MgZnGe2Sb4 (I-4)

The starting structure is that of ZnSnP2 (I-42d), with half of the Zn replaced by Mg and Sn replaced by Ge and P replaced by Sb in one ordered arrangement.

We optimised the atoms and lattice with plane-wave PBEsol in VASP, keeping the symmetry. For comparison we relaxed it with the machine-learned potential MACE-MPA-0.

Computing times, on virtual CPUs of a shared server
Method | k-points | One run
PBEsol (VASP) | 8×8×8 | 3.2 min on 6 CPUs
MACE-MPA-0 | n/a | under 1 s on 1 CPU
One run is the wall time to compute the 8-atom cell from scratch, at fixed geometry with those k-points, plus any analysis of its bands, orbitals and charges, which differs between methods.

The crystal is tetragonal (I-4). Its primitive cell in POSCAR format:
MgZnGe2Sb4
1.0
3.117 3.117 -6.1066
-3.117 -3.117 -6.1066
-3.117 3.117 6.1066
Mg Zn Ge Sb
1 1 2 4
Direct
0 0 0
0.25 0.75 0.5
0.75 0.25 0.5
0.5 0.5 0
0.1313 0.6137 0.0034
0.8721 0.8687 0.4824
0.3863 0.3897 0.5176
0.6103 0.1279 0.9966

Mg has 4 Sb at 2.77 Å; Zn has 4 Sb at 2.64 Å; Ge has 4 Sb at 2.65 to 2.67 Å.

Formation energy (eV/atom): PBEsol gives 0.009, MACE-MPA-0 gives −0.009
Volume per atom (Å³): PBEsol gives 29.67, MACE-MPA-0 gives 30.82
Bulk modulus (GPa): MACE-MPA-0 gives 44

It has no band gap in PBEsol.

At 0 K, MACE-MPA-0 finds no imaginary vibration in a supercell of 64 atoms.